Relaxed structures: CdP2

In CdP2, one P atom in 16 (site 2 of 2) was replaced by Ge or Sb. All runs used one cell of 24 atoms, in which the atoms and the lattice relaxed.

Ge substituting for P (site 2 of 2) in CdP2 (Pna21), 1 in 16, relaxed in r2SCAN (VASP):
24
Lattice="-0.0124 -5.4609 5.2496 0.0572 5.4233 5.2106 -9.9887 -0.0635 -0.0423" pbc="T T T"
Cd -1.529 0.521 1.279
P -3.793 -0.377 2.061
P -4.885 1.158 3.131
P 0.013 1.419 3.124
Cd -3.47 -2.234 3.844
Cd -8.464 -0.602 3.834
Cd -3.431 3.215 3.886
P -1.23 -3.073 4.718
P -6.164 0.246 4.68
P -1.162 2.355 4.72
P -0.07 -1.506 5.669
P -4.998 -1.269 5.705
P -0.015 3.899 5.737
P -5.025 4.162 5.713
Cd -1.506 0.523 6.506
Cd -6.473 2.092 6.488
Cd -6.41 -3.266 6.553
Ge -8.774 -2.404 7.349
P -3.76 -0.392 7.309
P -8.757 2.937 7.276
P -4.889 1.155 8.329
P -9.908 1.405 8.3
Cd -8.406 -0.542 9.206
P -6.118 0.276 9.948

Ge substituting for P (site 2 of 2) in CdP2 (Pna21), 1 in 16, relaxed in PBEsol (VASP):
24
Lattice="-0.0106 -5.4224 5.2134 0.0564 5.3815 5.171 -9.9244 -0.0611 -0.0433" pbc="T T T"
Cd -1.52 0.519 1.269
P -3.753 -0.387 2.049
P -4.854 1.164 3.101
P 0.016 1.393 3.093
Cd -3.446 -2.22 3.814
Cd -8.407 -0.596 3.807
Cd -3.408 3.188 3.854
P -6.14 0.252 4.649
P -1.236 -3.059 4.693
P -1.168 2.326 4.688
P -0.069 -1.477 5.625
P -4.966 -1.279 5.653
P -0.015 3.885 5.69
P -4.991 4.109 5.662
Cd -6.433 2.075 6.44
Cd -6.367 -3.249 6.506
Cd -1.497 0.518 6.461
P -8.687 2.927 7.228
Ge -8.703 -2.375 7.304
P -3.721 -0.405 7.258
P -9.846 1.379 8.233
P -4.856 1.159 8.258
Cd -8.352 -0.527 9.149
P -6.087 0.279 9.879

Sb substituting for P (site 2 of 2) in CdP2 (Pna21), 1 in 16, relaxed in r2SCAN (VASP):
24
Lattice="0.0099 -5.4817 5.2682 -0.0281 5.4741 5.2603 -10.035 0.0346 0.0172" pbc="T T T"
Cd -1.553 0.57 1.312
P -3.816 -0.356 2.101
P -4.902 1.195 3.161
P -0.065 1.422 3.254
Cd -3.5 -2.213 3.883
Cd -8.523 -0.524 3.923
Cd -3.514 3.3 3.938
P -1.252 -3.069 4.725
P -6.204 0.313 4.726
P -1.254 2.44 4.806
P -0.195 -1.424 5.645
P -5.031 -1.212 5.738
P -0.108 3.973 5.837
P -5.109 4.227 5.776
Cd -6.317 -3.317 6.521
Cd -1.579 0.583 6.587
Cd -6.586 2.167 6.554
Sb -8.71 -2.31 7.423
P -3.834 -0.328 7.375
P -8.869 3.074 7.398
P -4.984 1.207 8.386
P -10.024 1.55 8.443
Cd -8.553 -0.352 9.411
P -6.178 0.319 10.02

Sb substituting for P (site 2 of 2) in CdP2 (Pna21), 1 in 16, relaxed in PBEsol (VASP):
24
Lattice="0.0096 -5.4395 5.2307 -0.0247 5.4342 5.2252 -9.9672 0.0312 0.0142" pbc="T T T"
Cd -1.542 0.564 1.302
P -3.775 -0.365 2.09
P -4.867 1.202 3.135
P -0.061 1.393 3.223
Cd -3.477 -2.198 3.856
Cd -8.457 -0.526 3.89
Cd -3.488 3.274 3.913
P -1.258 -3.054 4.699
P -6.177 0.323 4.698
P -1.257 2.411 4.776
P -0.191 -1.394 5.595
P -4.995 -1.217 5.691
P -5.071 4.178 5.731
P -0.107 3.961 5.79
Cd -6.274 -3.291 6.478
Cd -1.565 0.579 6.544
Cd -6.541 2.152 6.508
P -3.79 -0.335 7.329
P -8.792 3.059 7.347
Sb -8.643 -2.283 7.373
P -4.949 1.215 8.319
P -9.954 1.522 8.376
Cd -8.491 -0.348 9.346
P -6.146 0.328 9.955
